Relaxed structures: TlTe

In TlTe, one Tl atom in 16 was replaced by Cd, Pb or Bi. All runs used one cell of 32 atoms, in which the atoms and the lattice relaxed.

TlTe (C2/c), relaxed in r2SCAN:
{"group": "C2/c", "cell": {"a": 14.572, "b": 13.197, "c": 6.181, "beta": 115.07}, "sites": [["Te", "4b", 0, 0.5, 0], ["Te", "4e", 0, 0.0001, 0.25], ["Te", "8f", 0.1622, 0.3379, 0.1622], ["Tl", "8f", 0.08, 0.2293, 0.58], ["Tl", "8f", 0.2292, 0.08, 0.2291]]}

TlTe (C2/c), relaxed in HSE06:
{"group": "C2/c", "cell": {"a": 14.549, "b": 13.188, "c": 6.148, "beta": 114.97}, "sites": [["Te", "4b", 0, 0.5, 0], ["Te", "4e", 0, 0.0001, 0.25], ["Te", "8f", 0.1609, 0.3392, 0.1609], ["Tl", "8f", 0.0805, 0.2288, 0.5805], ["Tl", "8f", 0.2288, 0.0805, 0.2286]]}

Cd substituting for Tl in TlTe (C2/c), 1 in 16, relaxed in r2SCAN:
32
Lattice="6.501 -6.6576 3.1042 6.5888 6.7265 -3.1439 -0.038 -0.0339 12.4241" pbc="T T T"
Te 6.616 6.651 -1.651
Tl 5.606 3.638 -0.188
Te 6.499 0.122 -0.053
Tl 2.945 1.157 0.022
Te 8.709 2.234 -0.022
Te 8.675 -1.925 3.028
Te 6.606 -0.048 3.04
Tl 5.66 -3.696 3.124
Tl 3.056 -1.16 3.077
Tl 10.131 1.224 3.087
Te 3.841 2.233 3.055
Tl 7.227 3.501 3.05
Te 8.531 2.456 6.015
Te 5.209 -2.561 6.189
Tl 9.954 -1.033 6.163
Te 6.647 0.066 6.155
Tl 3.261 0.803 6.23
Tl 5.363 3.74 6.166
Cd 7.647 -3.869 6.983
Te 6.544 6.581 7.621
Te 6.537 -6.536 7.696
Te -0.003 0.001 7.694
Te 4.45 2.327 9.225
Tl 7.612 3.661 9.161
Te 8.481 -2.215 9.3
Tl 2.951 -0.978 9.349
Te 6.513 0.038 9.26
Tl 10.015 1.115 9.311
Tl 5.24 -3.667 9.523
Tl 7.533 -3.664 12.373
Te 4.25 -1.974 12.443
Tl 10.041 -0.986 12.408

Cd substituting for Tl in TlTe (C2/c), 1 in 16, relaxed in PBEsol:
32
Lattice="6.3203 -6.4488 3.0353 6.4367 6.5456 -3.0746 -0.0375 -0.0143 12.1894" pbc="T T T"
Te 6.461 6.494 -1.607
Te 6.339 0.121 -0.052
Tl 5.426 3.574 -0.133
Tl 2.87 1.132 -0.02
Te 8.518 2.212 -0.025
Tl 5.486 -3.557 3.041
Te 8.458 -1.887 3.004
Te 6.348 0.038 2.996
Tl 9.846 1.168 3.024
Te 3.858 2.183 2.96
Tl 7.155 3.462 2.975
Tl 2.97 -1.098 3.064
Te 8.404 2.392 5.937
Te 6.459 0.105 6.039
Tl 5.289 3.612 6.013
Te 4.953 -2.464 6.062
Tl 9.699 -0.933 6.053
Tl 3.115 0.846 6.131
Cd 7.435 -3.73 6.749
Te 6.391 6.418 7.508
Te 6.329 -6.347 7.556
Te 0.006 0.013 7.563
Tl 7.401 3.56 9.031
Te 8.328 -2.19 9.094
Te 6.34 0.052 9.089
Tl 9.78 1.107 9.093
Te 4.309 2.28 9.067
Tl 2.906 -0.932 9.161
Tl 5.175 -3.495 9.325
Tl 7.29 -3.495 12.185
Te 4.115 -1.949 12.232
Tl 9.753 -0.917 12.16

Cd substituting for Tl in TlTe (C2/c), 1 in 16, relaxed in HSE06:
32
Lattice="6.5146 -6.6679 3.0935 6.5926 6.7256 -3.1363 -0.0411 -0.0436 12.3669" pbc="T T T"
Te 6.618 6.654 -1.642
Tl 5.614 3.631 -0.202
Te 6.504 0.119 -0.054
Tl 2.951 1.159 0.027
Te 8.694 2.211 -0.022
Te 8.673 -1.905 3.002
Tl 3.029 -1.174 3.047
Te 6.612 -0.054 3.02
Tl 7.212 3.495 3.04
Tl 5.676 -3.697 3.103
Tl 10.146 1.228 3.063
Te 3.84 2.217 3.063
Te 8.513 2.439 5.986
Tl 9.97 -1.05 6.129
Te 6.656 0.047 6.126
Tl 5.355 3.74 6.147
Te 5.25 -2.564 6.159
Tl 3.275 0.758 6.2
Cd 7.665 -3.894 6.944
Te 6.558 6.572 7.588
Te 6.54 -6.544 7.673
Tl 7.619 3.652 9.109
Te 6.538 0.009 9.213
Te 4.457 2.312 9.176
Te 8.473 -2.196 9.25
Tl 2.946 -0.995 9.315
Tl 10.042 1.112 9.277
Tl 5.238 -3.689 9.474
Te 6.508 -6.674 10.759
Tl 7.576 -3.698 12.305
Tl 10.073 -1.013 12.345
Te 4.255 -1.96 12.383

Pb substituting for Tl in TlTe (C2/c), 1 in 16, relaxed in r2SCAN:
32
Lattice="6.5997 -6.6 3.0887 6.6136 6.6114 -3.0938 -0.0048 0.0119 12.3901" pbc="T T T"
Tl 3.047 1.052 0.005
Te 8.778 2.084 -0.016
Tl 5.633 3.551 -0.01
Tl 5.562 -3.601 3.079
Tl 3.098 -1.069 3.11
Te 6.623 -0.038 3.09
Tl 10.184 1.065 3.103
Te 4.348 2.177 3.06
Tl 7.632 3.576 3.109
Te 8.68 -2.13 3.194
Te 6.611 -6.572 4.608
Te 8.627 2.243 6.146
Te 4.676 -2.335 6.208
Tl 10.22 -0.977 6.187
Te 6.641 0.044 6.176
Tl 3.159 0.98 6.23
Tl 5.486 3.645 6.174
Pb 7.66 -3.626 6.348
Te 6.664 -6.428 7.693
Te 0.04 0.037 7.714
Te 8.589 -2.285 9.109
Tl 3.027 -0.988 9.313
Te 6.555 0.019 9.265
Tl 10.139 1.083 9.29
Te 4.497 2.199 9.307
Tl 7.667 3.636 9.256
Tl 5.415 -3.565 9.409
Te 13.2 0.019 10.789
Tl 7.635 -3.538 12.383
Te 4.377 -2.08 12.421
Tl 10.219 -1.031 12.422
Te 6.628 0.021 12.369

Pb substituting for Tl in TlTe (C2/c), 1 in 16, relaxed in PBEsol:
32
Lattice="6.4481 -6.429 3.0395 6.4571 6.4366 -3.0423 -0.0027 0.0027 12.1694" pbc="T T T"
Te 6.465 0.009 -0.004
Tl 2.992 1.018 -0.027
Te 8.582 2.088 0.003
Tl 5.474 3.498 -0.004
Tl 5.401 -3.491 2.978
Tl 2.989 -1.021 3.05
Te 6.429 -0.013 3.044
Tl 9.92 0.978 3.044
Te 4.272 2.147 3.019
Tl 7.466 3.481 3.04
Te 8.491 -2.149 3.166
Te 6.476 -6.367 4.556
Pb 7.465 -3.485 6.124
Te 4.491 -2.287 6.084
Tl 10.01 -0.935 6.091
Te 6.482 0.008 6.081
Tl 3.06 0.946 6.113
Te 8.508 2.155 6.062
Tl 5.402 3.515 6.071
Te 6.492 -6.304 7.594
Te 0.035 0.028 7.603
Te 8.48 -2.215 8.986
Tl 2.969 -0.99 9.134
Te 6.425 -0.001 9.119
Tl 9.91 1.019 9.12
Te 4.343 2.143 9.135
Tl 7.464 3.497 9.114
Tl 5.355 -3.471 9.215
Te 0.002 -0.002 10.635
Tl 7.455 -3.439 12.166
Te 4.257 -2.069 12.187
Tl 9.965 -1.002 12.167

Pb substituting for Tl in TlTe (C2/c), 1 in 16, relaxed in HSE06:
32
Lattice="6.6041 -6.5955 3.0752 6.6188 6.6089 -3.0778 -0.0025 0.0123 12.3318" pbc="T T T"
Tl 3.047 1.045 0.006
Te 8.76 2.055 -0.01
Tl 5.64 3.549 -0.003
Te 4.347 2.169 3.042
Tl 5.557 -3.606 3.067
Tl 3.117 -1.053 3.097
Te 6.638 -0.055 3.082
Tl 10.219 1.076 3.105
Tl 7.645 3.578 3.099
Te 8.644 -2.127 3.199
Te 6.624 -6.553 4.595
Te 8.609 2.218 6.126
Tl 5.482 3.647 6.145
Te 4.687 -2.337 6.178
Tl 10.236 -1 6.168
Te 6.654 0.058 6.151
Tl 3.142 0.997 6.188
Pb 7.664 -3.624 6.297
Te 6.667 -6.429 7.666
Te 0.036 0.041 7.685
Te 8.578 -2.279 9.058
Te 6.554 0.023 9.225
Tl 10.171 1.115 9.235
Tl 7.684 3.654 9.217
Tl 5.432 -3.555 9.34
Tl 3.032 -0.986 9.264
Te 4.516 2.172 9.27
Te 13.217 0.021 10.745
Tl 7.634 -3.532 12.313
Te 6.65 0.031 12.315
Te 4.38 -2.07 12.362
Tl 10.246 -1.03 12.361

Bi substituting for Tl in TlTe (C2/c), 1 in 16, relaxed in r2SCAN:
32
Lattice="6.5544 -6.5772 3.1558 6.6028 6.6055 -3.1967 -0.0396 -0.0309 12.6414" pbc="T T T"
Tl 5.661 3.528 -0.103
Tl 3.023 1.072 0.03
Te 8.789 2.063 -0.035
Te 0.034 0.024 1.495
Tl 3.092 -1.104 3.134
Te 6.602 -0.04 3.107
Tl 10.157 1.06 3.116
Te 4.28 2.136 3.082
Tl 7.497 3.494 3.138
Tl 5.601 -3.584 3.185
Te 8.7 -2.074 3.178
Te 8.525 2.323 6.162
Tl 5.422 3.682 6.237
Tl 10.046 -0.968 6.261
Te 6.651 0.062 6.25
Te 4.826 -2.434 6.355
Tl 3.169 0.926 6.387
Bi 7.572 -3.764 6.643
Te 6.653 -6.34 7.881
Te 8.448 -2.444 9.195
Tl 7.628 3.628 9.346
Te 6.447 0.047 9.401
Tl 2.927 -0.951 9.536
Tl 10.086 1.096 9.501
Te 4.495 2.192 9.455
Tl 5.265 -3.578 9.703
Te 6.562 -6.553 11.048
Te 13.095 -0.022 10.95
Te 6.583 -0.011 12.58
Tl 7.516 -3.567 12.677
Te 4.315 -2.112 12.701
Tl 10.144 -1.028 12.683

Bi substituting for Tl in TlTe (C2/c), 1 in 16, relaxed in PBEsol:
32
Lattice="6.427 -6.401 3.0892 6.4367 6.4175 -3.0742 0.0139 -0.0067 12.3139" pbc="T T T"
Tl 3 1.011 -0.053
Te 8.575 2.069 0.014
Tl 5.498 3.5 -0.029
Tl 5.39 -3.488 3.014
Te 4.214 2.145 3.007
Tl 3 -1.032 3.076
Te 6.421 -0.029 3.086
Tl 9.899 0.964 3.108
Tl 7.419 3.463 3.076
Te 8.445 -2.151 3.327
Te 6.504 -6.291 4.6
Te 8.432 2.236 6.102
Tl 5.353 3.539 6.124
Te 4.609 -2.356 6.169
Tl 9.946 -0.889 6.207
Te 6.494 0.054 6.152
Tl 3.115 0.903 6.194
Bi 7.452 -3.581 6.264
Te 6.515 -6.195 7.715
Te 0.061 0.033 7.694
Te 6.421 6.376 7.675
Te 8.38 -2.294 9.005
Te 6.391 0.003 9.214
Te 4.362 2.165 9.23
Tl 7.462 3.493 9.196
Tl 2.95 -0.944 9.259
Tl 9.882 1.007 9.27
Tl 5.278 -3.464 9.391
Tl 7.445 -3.454 12.334
Te 6.471 -0.006 12.308
Te 4.252 -2.076 12.356
Tl 9.974 -0.975 12.408

Bi substituting for Tl in TlTe (C2/c), 1 in 16, relaxed in HSE06:
32
Lattice="6.5676 -6.576 3.1428 6.6079 6.6033 -3.1689 -0.0257 -0.0216 12.5797" pbc="T T T"
Tl 5.668 3.523 -0.081
Tl 3.019 1.062 0.031
Te 8.787 2.033 -0.012
Te 0.035 0.035 1.494
Tl 3.122 -1.094 3.123
Te 6.63 -0.058 3.105
Tl 10.193 1.067 3.141
Te 4.289 2.128 3.071
Tl 7.491 3.49 3.135
Tl 5.608 -3.596 3.176
Te 8.673 -2.084 3.205
Te 8.514 2.319 6.149
Te 6.678 0.081 6.234
Tl 5.426 3.7 6.222
Te 4.867 -2.444 6.327
Tl 10.062 -0.993 6.261
Tl 3.166 0.95 6.328
Bi 7.591 -3.768 6.586
Te 6.562 6.56 7.774
Te 6.675 -6.322 7.851
Te 8.45 -2.457 9.126
Tl 7.657 3.651 9.323
Te 6.457 0.065 9.361
Te 4.526 2.177 9.424
Tl 2.938 -0.941 9.477
Tl 10.147 1.144 9.454
Tl 5.289 -3.563 9.616
Te 6.585 -6.542 11.001
Te 6.623 0.008 12.532
Tl 7.521 -3.546 12.597
Te 4.334 -2.092 12.639
Tl 10.195 -1.016 12.648
